Computed properties of SrRhH6 (R-3m)

SrRhH6 was derived from SrRhF6 (R-3m) by replacing F by H.

We optimised the atoms and lattice with plane-wave PBEsol in our DFT code, keeping the symmetry. We then ran BEEF-vdW (VASP) on the result. For comparison we relaxed it with the hybrid HSE06 (our DFT code) and the machine-learned potential SevenNet-0.

Computing times, on virtual CPUs of a shared AMD EPYC server
Method | k-points | One run
PBEsol (our DFT code) | 9×9×9 | 12 s on 1 CPU
BEEF-vdW (VASP) | 9×9×9 | not given
r2SCAN (VASP) | 9×9×9 | not given
HSE06 (our DFT code) | 7×7×7 | 36 s on 2 CPUs
HSE06 (VASP) | 8×8×8 | not given
SevenNet-0 | n/a | under 1 s on 1 CPU
One run is the wall time to compute the 8-atom cell from scratch, at fixed geometry with those k-points, plus any analysis of its bands, orbitals and charges, which differs between methods. HSE06 (VASP) takes its exact exchange from every second k-point along each axis.

A machine-learned potential finds that this structure, once disturbed, distorts and gains at least 220 meV per atom. HSE06 tends to make a metal's bands too wide and its moments too large, so a GGA is often nearer to measurement. BEEF-vdW is a GGA with nonlocal correlation for dispersion forces, fitted with surface chemistry in mind. The density of states is a broadened average over interpolated bands, and can be 20% or more from the value at the Fermi level itself.

Formation energy (eV/atom): PBEsol gives −0.113, HSE06 gives −0.086, SevenNet-0 gives −0.336
Volume per atom (Å³): PBEsol gives 9.72, HSE06 gives 10.07, SevenNet-0 gives 10.74
Density of states at E_F (states/eV per atom): PBEsol gives 0.69, HSE06 gives 0.30, BEEF-vdW gives 0.87
Highest phonon at Γ (cm⁻¹): PBEsol gives 1915, SevenNet-0 gives 1830

It has no band gap in PBEsol, and the states at the Fermi level are mainly Rh d. It has none in HSE06 either.

At 0 K, PBEsol finds it unstable, with imaginary vibration at the zone centre (down to 1267i cm⁻¹).

The crystal is trigonal (R-3m). Its primitive cell in fractional coordinates:
a, b, c = 4.294, 4.294, 4.294 Å; α, β, γ = 96.08°, 96.08°, 96.08°
H 0.7778 0.4452 0.7778
H 0.2222 0.5548 0.2222
H 0.7778 0.7778 0.4452
H 0.2222 0.2222 0.5548
H 0.4452 0.7778 0.7778
H 0.5548 0.2222 0.2222
Sr 0 0 0
Rh 0.5 0.5 0.5